Zn4Ga6Al5In (C2/m)

This crystal was modelled from Zn2Ga3Al3 (C2/m) by replacing 16.7% of the Al by In in an ordered pattern.

The DFT code relaxed the cell in PBEsol, with the DFT code's soft PAW datasets, plane waves to 420 eV, Gaussian smearing of 0.1 eV. That geometry also served for the hybrid HSE06. A copy was also relaxed with the machine-learned potential MACE-MPA-0.

Computing times, on virtual CPUs of a shared AMD EPYC server
Method | k-points | One run
PBEsol | 8×8×8 | 1.9 min on 2 CPUs
r2SCAN | 8×8×8 | 1.9 min on 2 CPUs
HSE06 | 8×8×8 | 3.4 min on 16 CPUs
MACE-MPA-0 | n/a | under 1 s on 1 CPU
One run is the wall time to compute the 16-atom cell from scratch, at fixed geometry with those k-points, plus any analysis of its bands, orbitals and charges, which differs between methods.

HSE06 tends to make a metal's bands too wide and its moments too large, so a GGA is often nearer to measurement. The density of states is a broadened average over interpolated bands, and can be 20% or more from the value at the Fermi level itself.

The crystal is monoclinic (C2/m). Its primitive cell in extended XYZ format, in Å:
16
Lattice="-0.9538 3.9651 4.069 0.9582 3.9801 -4.0879 -8.332 -1.9901 0.2033" pbc="T T T"
In -0.477 1.983 2.035
Al 0.479 1.99 -2.044
Al -2.044 2.003 -0.539
Al -2.066 5.942 -0.445
Al -6.262 0.013 0.629
Al -6.284 3.952 0.723
Zn -3.505 1.99 -2.978
Zn -4.368 1.983 1.122
Zn -3.959 3.973 -0.938
Zn -3.869 0 -0.907
Ga 0 0 0
Ga 0.002 3.973 -0.009
Ga -5.747 1.939 -1.343
Ga -6.698 2.026 2.718
Ga -1.629 3.929 -2.534
Ga -2.581 4.016 1.527

At 0 K, MACE-MPA-0 finds a vibration that is very soft or unstable. In PBEsol it is unstable against its elements.

Property | PBEsol | HSE06 | MACE-MPA-0
Formation energy (eV/atom) | 0.058 | n/a | 0.054
Volume per atom (Å³) | 16.78 | n/a | 17.59
Bulk modulus (GPa) | n/a | n/a | 60
Density of states within 0.4 eV of E_F (states/eV per atom) | 0.36 | 0.31 | n/a

It has no band gap in PBEsol. It has none in HSE06 either.